Relaxed structures: InScN2

Hydrostatic pressure was applied to InScN2. The atoms and the lattice relaxed at each pressure.

InScN2 (P3m1), at 3 GPa, relaxed in PBEsol (VASP):
{"group": "P3m1", "cell": {"a": 3.521, "c": 5.389}, "sites": [["In", "1c", "2/3", "1/3", 0.9962], ["N", "1a", 0, 0, 0.876], ["N", "1c", "2/3", "1/3", 0.3982], ["Sc", "1a", 0, 0, 0.4896]]}

InScN2 (P3m1), at 6 GPa, relaxed in PBEsol (VASP):
{"group": "P3m1", "cell": {"a": 3.513, "c": 5.302}, "sites": [["In", "1c", "2/3", "1/3", 0.9939], ["N", "1a", 0, 0, 0.8783], ["N", "1c", "2/3", "1/3", 0.4006], ["Sc", "1a", 0, 0, 0.4872]]}

InScN2 (P3m1), at 9 GPa, relaxed in PBEsol (VASP):
{"group": "P3m1", "cell": {"a": 3.663, "c": 4.562}, "sites": [["In", "1c", "2/3", "1/3", 0.9399], ["N", "1a", 0, 0, 0.9402], ["N", "1c", "2/3", "1/3", 0.4398], ["Sc", "1a", 0, 0, 0.4401]]}

InScN2 (P3m1), at 12 GPa, relaxed in PBEsol (VASP):
{"group": "P3m1", "cell": {"a": 3.645, "c": 4.537}, "sites": [["In", "1c", "2/3", "1/3", 0.94], ["N", "1a", 0, 0, 0.9399], ["N", "1c", "2/3", "1/3", 0.4399], ["Sc", "1a", 0, 0, 0.4401]]}
